Trigonal Mo2WMn3 from first principles

Mo2WMn3 was built from Mo2CrMn3 (R-3m) by replacing Cr by W.

Structure relaxed by r2SCAN in our DFT code. Relaxed separately: the hybrid HSE06 (our DFT code), PBEsol (our DFT code) and the machine-learned potential PET-OMat-S.

Computing times, on virtual CPUs of a shared AMD EPYC server
Method | k-points | One run
r2SCAN (our DFT code) | 10×10×10 | 2 min on 1 CPU
r2SCAN (VASP) | 10×10×10 | not given
PBEsol (our DFT code) | 10×10×10 | 66 s on 1 CPU
r2SCAN+SOC (VASP) | 10×10×10 | not given
MS-B86bl (VASP) | 10×10×10 | not given
r2SCAN+rVV10 (our DFT code) | 10×10×10 | 97 s on 2 CPUs
HSE06 (our DFT code) | 8×8×8 | 40 s on 12 CPUs
HISS (our DFT code) | 8×8×8 | 49 s on 12 CPUs
PET-OMat-S | n/a | under 1 s on 1 CPU
PBEsol+DMFT (w2dynamics) | 12×12×12 | not given
One run is the wall time to compute the 6-atom cell from scratch, at fixed geometry with those k-points, plus any analysis of its bands, orbitals and charges, which differs between methods. DMFT's k-points and times are for primitive cells, which can have fewer atoms, and one run covers its bands and all the iterations of its loop.

r2SCAN tends to overstate a metal's moments. The formation energy's elemental references include antiferromagnetic fcc Mn. HSE06 tends to make a metal's bands too wide and its moments too large, so a GGA is often nearer to measurement. The density of states is a broadened average over interpolated bands, and can be 20% or more from the value at the Fermi level itself. The spins were started parallel, and another order may lie lower.

The crystal is trigonal (R-3m). Its primitive cell in extended XYZ format, in Å:
6
Lattice="0 -2.8454 3.9678 2.4642 1.4227 3.9678 -2.4642 1.4227 3.9678" pbc="T T T"
W 0 0 0
Mn -1.232 0.711 1.984
Mn 0 -1.423 1.984
Mn 1.232 0.711 1.984
Mo 0 0 4.478
Mo 0 0 7.426

At 0 K, r2SCAN finds no imaginary vibration at the zone centre. In r2SCAN it is unstable against its elements.

Property | Method and value
Formation energy (eV/atom) | r2SCAN gives 0.238, PBEsol gives 0.054, PET-OMat-S gives 0.046
Spin moment per atom (μB) | r2SCAN gives 0.99, HSE06 gives 1.43, PBEsol gives 0.19
Volume per atom (Å³) | r2SCAN gives 13.91, PBEsol gives 13.10, PET-OMat-S gives 13.50
Bulk modulus (GPa) | PBEsol gives 284, PET-OMat-S gives 252
Density of states at E_F (states/eV per atom) | r2SCAN gives 0.91, HSE06 gives 0.42, PBEsol gives 1.41
Shear modulus (GPa) | PBEsol gives 105, PET-OMat-S gives 71
Debye temperature from elasticity (K) | PBEsol gives 430, PET-OMat-S gives 357
Highest phonon at Γ (cm⁻¹) | r2SCAN gives 417, PBEsol gives 352, PET-OMat-S gives 359

It has no band gap in r2SCAN, and the states at the Fermi level are mainly Mn d and Mo d. It has none in HSE06 or HISS either. Dynamical mean-field theory (PBEsol+DMFT in w2dynamics; U = 6 eV and J = 0.76 eV on Mn d; U = 3.2 eV and J = 0.53 eV on Mo d) describes the paramagnet at 600 K. Such results depend on U and J. The paramagnet is a Fermi liquid. It has a mass enhancement of 1.6 and unscreened d moments of up to 0.8 μB.